Crystal record: KTlBr2 (R-3m)

This crystal was built from KTlI2 (R-3m) by replacing I by Br.

VASP relaxed the cell in HSE06, with PBE PAW potentials (K_sv, Br, Tl_d), a 450 eV cutoff, Gaussian smearing of 0.02 eV, 25% exact exchange screened at 0.2 1/Å, and energies, forces and stresses corrected to twice the k-points along each axis by r2SCAN's change. That geometry also served for RPA@r2SCAN (VASP). A copy was also relaxed with r2SCAN (VASP).

Computing times, on virtual CPUs of a shared Intel Xeon server
Method | k-points | One run
HSE06 (VASP) | 3×3×3 | 2.5 min on 1 CPU
r2SCAN (VASP) | 7×7×7 | 1.7 min on 1 CPU
MS2 (VASP) | 7×7×7 | 3.1 min on 1 CPU
SOGGA11-X (VASP) | 3×3×3 | 3.1 min on 1 CPU
RPA@r2SCAN (VASP) | n/a | 54 min on 16 CPUs
One run is the wall time to compute the 4-atom cell from scratch, at fixed geometry with those k-points, plus any analysis of its bands, orbitals and charges, which differs between methods. Semilocal runs correct the energies, forces and stresses of HSE06 (VASP) and SOGGA11-X (VASP) for a coarse k-mesh, and a single run's time leaves them out. The RPA's time for a cell covers about twenty starts of its program, on the primitive cell and several k-meshes, which count as one run.

Spin-orbit coupling is left out of the properties listed below, though the crystal holds Tl. The formation energy's elemental references include the Br2 molecule. The RPA's numerical error is about 5 meV per atom in a crystal with a clear gap and 15 in one without, or at times three times that, so it doesn't resolve smaller differences. The HSE06 k-mesh is coarse, which can put its gap about 0.05 eV off.

Property | Method and value
Band gap (eV) | HSE06 gives 4.19, r2SCAN gives 3.71
Formation energy (eV/atom) | HSE06 gives −1.454, r2SCAN gives −1.570, RPA@r2SCAN gives −1.553
Volume per atom (Å³) | HSE06 gives 37.89, r2SCAN gives 36.79
Bulk modulus (GPa) | HSE06 gives 16, r2SCAN gives 18

In HSE06 the gap is direct. LDA in the program GPAW disagrees on the volume per atom, giving 32.81 Å³. Local-orbital LDA in the program SIESTA disagrees on the volume per atom, giving 33.09 Å³.

At 0 K, PBEsol in the program VASP finds no imaginary vibration at the zone centre.

The crystal is trigonal, R-3m (No. 166, hexagonal axes), with a = 4.744 Å, c = 23.334 Å. Its sites are K 3a (0, 0, 0); Br 6c (0, 0, 0.2519); Tl 3b (0, 0, 1/2).